Relaxed structures: InGaAsSb

One point defect at a time was put into InGaAsSb: Ga-on-In antisite; Cu interstitial. The perfect cell has 32 atoms. Its lattice was held, and the atoms relaxed.

InGaAsSb (P-4m2), relaxed in r2SCAN+D3(BJ):
{"group": "P-4m2", "cell": {"a": 4.298, "c": 12.236}, "sites": [["As", "1b", 0.5, 0.5, 0], ["As", "1c", 0.5, 0.5, 0.5], ["Ga", "2g", 0, 0.5, 0.8915], ["In", "2g", 0, 0.5, 0.3754], ["Sb", "2e", 0, 0, 0.2321]]}

A neutral Ga-on-In antisite in InGaAsSb (P-4m2), 32-atom cell, relaxed in r2SCAN:
32
Lattice="0 8.6434 0 -8.6434 0 0 4.3217 4.3217 12.302" pbc="T T T"
As -2.161 2.176 0.01
As -2.161 6.467 0.01
Ga -6.483 4.322 1.338
Ga -6.483 8.643 1.287
Ga -2.161 8.643 1.332
Ga -2.161 4.322 1.392
Sb -4.334 8.643 2.839
Sb 0.012 8.643 2.839
Sb -4.348 4.322 2.904
Sb 0.026 4.322 2.904
In -4.352 2.132 4.648
In 0.03 2.132 4.648
In -4.352 6.511 4.648
In 0.03 6.511 4.648
As -2.161 2.158 6.142
As -2.161 6.485 6.142
As 2.161 6.588 6.249
As 2.161 10.699 6.249
In -2.161 4.322 7.679
In 2.161 4.322 7.686
In -2.161 8.643 7.676
Ga 2.161 8.643 7.699
Sb -4.322 4.322 9.448
Sb 0.001 4.322 9.448
Sb -4.403 8.643 9.35
Sb 0.081 8.643 9.35
Ga -4.342 6.509 10.936
Ga 0.02 6.509 10.936
Ga -4.342 10.777 10.936
Ga 0.02 10.777 10.936
As -2.161 6.51 12.262
As -2.161 10.777 12.262

A neutral Ga-on-In antisite in InGaAsSb (P-4m2), 32-atom cell, relaxed in PBEsol:
32
Lattice="0 8.6156 0 -8.6156 0 0 4.3078 4.3078 12.239" pbc="T T T"
As -2.154 2.169 0.011
As -2.154 6.446 0.011
Ga -6.462 4.308 1.331
Ga -6.462 8.616 1.277
Ga -2.154 8.616 1.325
Ga -2.154 4.308 1.386
Sb -4.321 8.616 2.825
Sb 0.013 8.616 2.825
Sb -4.334 4.308 2.891
Sb 0.026 4.308 2.891
In -4.338 2.126 4.624
In 0.031 2.126 4.624
In -4.338 6.49 4.624
In 0.031 6.49 4.624
As -2.154 2.151 6.11
As -2.154 6.465 6.11
As 2.154 6.564 6.216
As 2.154 10.667 6.216
In -2.154 4.308 7.639
In 2.154 4.308 7.647
In -2.154 8.616 7.638
Ga 2.154 8.616 7.656
Sb -4.39 8.616 9.301
Sb 0.082 8.616 9.301
Sb -4.308 4.308 9.399
Sb 0 4.308 9.399
Ga -4.328 6.49 10.882
Ga 0.02 6.49 10.882
Ga -4.328 10.742 10.882
Ga 0.02 10.742 10.882
As -2.154 6.489 12.199
As -2.154 10.743 12.199

A neutral Ga-on-In antisite in InGaAsSb (P-4m2), 32-atom cell, relaxed in r2SCAN+D3(BJ):
32
Lattice="0 8.5968 0 -8.5968 0 0 4.2984 4.2984 12.2357" pbc="T T T"
As -2.149 2.165 0.011
As -2.149 6.432 0.011
Ga -6.448 4.298 1.328
Ga -6.448 8.597 1.275
Ga -2.149 8.597 1.323
Ga -2.149 4.298 1.385
Sb -4.311 8.597 2.819
Sb 0.013 8.597 2.819
Sb -4.325 4.298 2.887
Sb 0.027 4.298 2.887
In -4.33 2.12 4.623
In 0.031 2.12 4.623
In -4.33 6.477 4.623
In 0.031 6.477 4.623
As -2.149 2.147 6.108
As -2.149 6.45 6.108
As 2.149 6.554 6.217
As 2.149 10.64 6.217
In -2.149 4.298 7.639
In 2.149 4.298 7.644
In -2.149 8.597 7.636
Ga 2.149 8.597 7.658
Sb -4.38 8.597 9.301
Sb 0.081 8.597 9.301
Sb -4.299 4.298 9.399
Sb 0.001 4.298 9.399
Ga -4.319 6.475 10.88
Ga 0.02 6.475 10.88
Ga -4.319 10.718 10.88
Ga 0.02 10.718 10.88
As -2.149 6.475 12.194
As -2.149 10.718 12.194

A neutral Cu interstitial in InGaAsSb (P-4m2), 32-atom cell, relaxed in r2SCAN:
33
Lattice="0 8.6434 0 -8.6434 0 0 4.3217 4.3217 12.302" pbc="T T T"
As -2.209 2.095 0.006
As -2.155 6.417 0.051
Ga -6.497 4.194 1.301
Ga -2.216 4.243 1.341
Ga -6.497 8.64 1.301
Ga -2.216 8.591 1.341
Cu -7.575 6.417 2.162
Sb -0.06 4.177 2.886
Sb -4.369 4.262 2.867
Sb -4.369 8.572 2.867
Sb -0.06 8.657 2.886
In -4.312 2.095 4.608
In -4.398 6.417 4.629
In -0.097 6.417 4.685
In 0.065 2.095 4.785
As -2.253 6.417 6.187
As 2.097 6.417 6.168
As -6.409 10.739 6.227
As -2.178 10.739 6.176
In -2.202 4.248 7.716
In 2.127 4.276 7.725
In -2.202 8.586 7.716
In 2.127 8.558 7.725
Sb -0.04 4.244 9.468
Sb -4.36 4.257 9.47
Sb -4.36 8.577 9.47
Sb -0.04 8.59 9.468
Ga -4.381 6.417 10.975
Ga -0.026 6.417 10.959
Ga -4.375 10.739 10.982
Ga 0.053 10.739 11.01
As -2.206 6.417 12.263
As -2.195 10.739 12.268

A neutral Cu interstitial in InGaAsSb (P-4m2), 32-atom cell, relaxed in PBEsol:
33
Lattice="0 8.6156 0 -8.6156 0 0 4.3078 4.3078 12.239" pbc="T T T"
As -2.205 2.089 0.008
As -2.135 6.396 0.058
Ga -6.48 4.184 1.296
Ga -2.211 4.229 1.335
Ga -6.48 8.609 1.296
Ga -2.211 8.564 1.335
Cu -7.56 6.396 2.145
Sb -0.061 4.153 2.873
Sb -4.359 4.255 2.852
Sb -4.359 8.538 2.852
Sb -0.061 8.64 2.873
In -4.293 2.089 4.574
In -4.394 6.396 4.611
In -0.097 6.396 4.649
In 0.082 2.089 4.777
As -2.247 6.396 6.149
As 2.081 6.396 6.139
As -2.169 10.704 6.139
As -6.368 10.704 6.206
In -2.197 4.234 7.67
In 2.115 4.265 7.69
In 2.115 8.528 7.69
In -2.197 8.559 7.67
Sb -4.345 4.246 9.419
Sb -0.047 4.228 9.421
Sb -4.345 8.547 9.419
Sb -0.047 8.565 9.421
Ga -4.372 6.396 10.922
Ga -0.027 6.396 10.904
Ga -4.354 10.704 10.922
Ga 0.065 10.704 10.959
As -2.202 6.396 12.196
As -2.18 10.704 12.2

A neutral Cu interstitial in InGaAsSb (P-4m2), 32-atom cell, relaxed in r2SCAN+D3(BJ):
33
Lattice="0 8.5968 0 -8.5968 0 0 4.2984 4.2984 12.2357" pbc="T T T"
As -2.198 2.084 0.006
As -2.139 6.382 0.055
Ga -6.463 4.172 1.284
Ga -2.204 4.219 1.334
Ga -2.204 8.546 1.334
Ga -6.463 8.593 1.284
Cu -7.523 6.382 2.161
Sb -4.348 4.24 2.846
Sb -4.348 8.525 2.846
Sb -0.059 4.148 2.869
Sb -0.059 8.617 2.869
In -4.284 2.084 4.578
In -4.383 6.382 4.601
In -0.108 6.382 4.656
In 0.072 2.084 4.764
As 2.077 6.382 6.132
As -2.163 10.681 6.141
As -2.25 6.382 6.155
As -6.365 10.681 6.196
In -2.191 4.224 7.675
In 2.114 4.255 7.684
In -2.191 8.541 7.675
In 2.114 8.51 7.684
Sb -4.336 4.235 9.423
Sb -0.04 4.219 9.42
Sb -4.336 8.53 9.423
Sb -0.04 8.546 9.42
Ga -4.358 6.382 10.919
Ga -0.026 6.382 10.901
Ga -4.35 10.681 10.926
Ga 0.055 10.681 10.958
As -2.194 6.382 12.194
As -2.18 10.681 12.199
